Computed properties of RuRh2Co2 (I4/mmm)

The starting structure is that of Co (Fm-3m), with 2/5 of the Co replaced by Rh and 1/5 of the Co replaced by Ru in one ordered arrangement.

PBEsol: plane-wave DFT (Quantum ESPRESSO), gave the structure
PET-OMat-S: machine-learned potential, relaxed for itself

Computing times, on virtual CPUs of a shared server
Method | k-points | One run
PBEsol (Quantum ESPRESSO) | 13×13×13 | 2 min on 16 CPUs
PET-OMat-S | n/a | under 1 s on 1 CPU
One run is the wall time to compute the 5-atom cell from scratch, at fixed geometry with those k-points, plus any analysis of its bands, orbitals and charges, which differs between methods.

The density of states is a broadened average over interpolated bands, and can be 20% or more from the value at the Fermi level itself. Bulk RuRh2Co2 was computed with parallel spins. At its relaxed geometry under PBEsol, the lower of two antiparallel starts ends within 15 meV per magnetic atom, so the true order is left open.

data_RuRh2Co2
_symmetry_space_group_name_H-M 'I4/mmm'
_symmetry_Int_Tables_number 139
_cell_length_a 2.636
_cell_length_b 2.636
_cell_length_c 17.794
_cell_angle_alpha 90
_cell_angle_beta 90
_cell_angle_gamma 90
loop_
_atom_site_label
_atom_site_fract_x
_atom_site_fract_y
_atom_site_fract_z
Co1 0 0 0.2072
Ru1 0 0 0
Rh1 0 0 0.3946

Property | PBEsol | PET-OMat-S
Formation energy (eV/atom) | 0.063 | 0.055
Spin moment per atom (μB) | 0.76 | n/a
Volume per atom (Å³) | 12.37 | 12.84
Bulk modulus (GPa) | n/a | 196
Density of states at E_F (states/eV per atom) | 1.14 | n/a

It has no band gap in PBEsol, and the states at the Fermi level are mainly Co d and Rh d.

At 0 K, PET-OMat-S finds no imaginary vibration in a supercell of 80 atoms. In PBEsol it is unstable against its elements.